Trigonal Cs2YLuS4 from first principles

This crystal was modelled from Cs2LaLuS4 (P-3m1) by replacing La by Y.

Structure relaxed by r2SCAN in our DFT code. Also run on that structure: the hybrid HSE06 (our DFT code). Relaxed separately: PBEsol (our DFT code) and the machine-learned potential PET-MAD-S 1.6+D3(BJ).

Computing times, on virtual CPUs of a shared AMD EPYC server
Method | k-points | One run
r2SCAN (our DFT code) | 7×7×2 | 30 s on 1 CPU
PBEsol (our DFT code) | 7×7×2 | 22 s on 1 CPU
r2SCAN+D3(BJ)-ATM (our DFT code) | 7×7×2 | 22 s on 1 CPU
TM (VASP) | 7×7×2 | not given
HSE06 (our DFT code) | 4×4×1 | 23 s on 1 CPU
HSE12 (VASP) | 4×4×1 | not given
PET-MAD-S 1.6+D3(BJ) | n/a | under 1 s on 1 CPU
One run is the wall time to compute the 8-atom cell from scratch, at fixed geometry with those k-points, plus any analysis of its bands, orbitals and charges, which differs between methods.

The formation energy's elemental references include the S8 molecule.

Property | r2SCAN | HSE06 | PBEsol | PET-MAD-S 1.6+D3(BJ)
Band gap (eV) | 2.52 | 3.10 | 1.95 | n/a
Formation energy (eV/atom) | −2.144 | n/a | −1.891 | −2.236
Volume per atom (Å³) | 28.42 | n/a | 27.26 | 27.84
Mean static permittivity | 11.4 | n/a | 12.6 | n/a
Bulk modulus (GPa) | n/a | n/a | 46 | 48
Harmonic-mean electron mass (m_e) | 0.497 | n/a | 0.470 | n/a
Long-wavelength refractive index | 2.16 | n/a | 2.31 | n/a
Shear modulus (GPa) | n/a | n/a | 28 | 30
Debye temperature from elasticity (K) | n/a | n/a | 260 | 269
Highest TO phonon at Γ (cm⁻¹) | 305 | n/a | 299 | 315

In r2SCAN the gap is indirect; the valence edge is mainly S p; the conduction edge is mainly Y d and Lu d.

At 0 K, r2SCAN finds no imaginary vibration at the zone centre.

The crystal is trigonal (P-3m1). Its primitive cell in extended XYZ format, in Å:
8
Lattice="4.0418 0 0 -2.0209 3.5003 0 0 0 16.0725" pbc="T T T"
S 0 2.334 9.456
S 2.021 1.167 6.616
S 0 2.334 14.59
S 2.021 1.167 1.483
Cs 0 2.334 4.047
Cs 2.021 1.167 12.025
Y 0 0 0
Lu 0 0 8.036

Cs has 6 S at 3.47 Å; Y has 6 S at 2.76 Å; Lu has 6 S at 2.73 Å.